Rb6OTe2 (P-3m1)

This crystal was derived from Cs6OTe2 (P-3m1) by replacing Cs by Rb.

r2SCAN: meta-GGA DFT (our DFT code), gave the structure
HSE06: hybrid DFT (our DFT code), at the r2SCAN geometry
PBEsol: plane-wave DFT (VASP), relaxed for itself
SevenNet-l3i5: machine-learned potential, relaxed for itself

Computing times, on virtual CPUs of a shared AMD EPYC server
Method | k-points | One run
r2SCAN (our DFT code) | 4×4×4 | 42 s on 1 CPU
PBEsol (VASP) | 4×4×4 | not given
r2SCAN+D3(BJ)-ATM (our DFT code) | 4×4×4 | 23 s on 1 CPU
DD-RSH-CAM (our DFT code) | 2×2×2 | 53 s on 1 CPU
HSE06 (our DFT code) | 3×3×3 | 35 s on 2 CPUs
SevenNet-l3i5 | n/a | under 1 s on 1 CPU
One run is the wall time to compute the 9-atom cell from scratch, at fixed geometry with those k-points, plus any analysis of its bands, orbitals and charges, which differs between methods. One run of DD-RSH-CAM (our DFT code) leaves out the run for its permittivity. Semilocal runs correct the energies, forces and stresses of HSE06 (our DFT code) for a coarse k-mesh, and a single run's time leaves them out.

Spin-orbit coupling is left out of the properties listed below, though the crystal holds Te. The HSE06 k-mesh is coarse, which can put its gap about 0.05 eV off.

The crystal is trigonal (P-3m1). Its primitive cell in fractional coordinates:
a, b, c = 7.88, 7.88, 6.251 Å; α, β, γ = 90°, 90°, 120°
O 0 0 0
Te 0.3333 0.6667 0.7378
Te 0.6667 0.3333 0.2622
Rb 0.1714 0.8286 0.2246
Rb 0.8286 0.1714 0.7754
Rb 0.1714 0.3427 0.2246
Rb 0.8286 0.6573 0.7754
Rb 0.6573 0.8286 0.2246
Rb 0.3427 0.1714 0.7754

Rb has 1 O at 2.73 and 4 Te at 3.76 to 3.95 Å.

Property | r2SCAN | HSE06 | PBEsol | SevenNet-l3i5
Band gap (eV) | 1.85 | 2.44 | 1.47 | n/a
Formation energy (eV/atom) | −1.194 | n/a | −1.017 | −1.018
Volume per atom (Å³) | 37.35 | n/a | 36.14 | 38.49
Mean static permittivity | 8.8 | n/a | 9.9 | n/a
Bulk modulus (GPa) | n/a | n/a | 16 | 16
Harmonic-mean electron mass (m_e) | 0.306 | 0.286 | 0.249 | n/a
Mean electronic permittivity | 3.71 | n/a | 4.23 | n/a
Shear modulus (GPa) | n/a | n/a | 9 | 7

In r2SCAN the valence edge is mainly O p; the conduction edge is mainly Rb s. The hybrid DD-RSH-CAM in our DFT code disagrees on the band gap, giving 3.48 eV.

At 0 K, r2SCAN finds no imaginary vibration at the zone centre.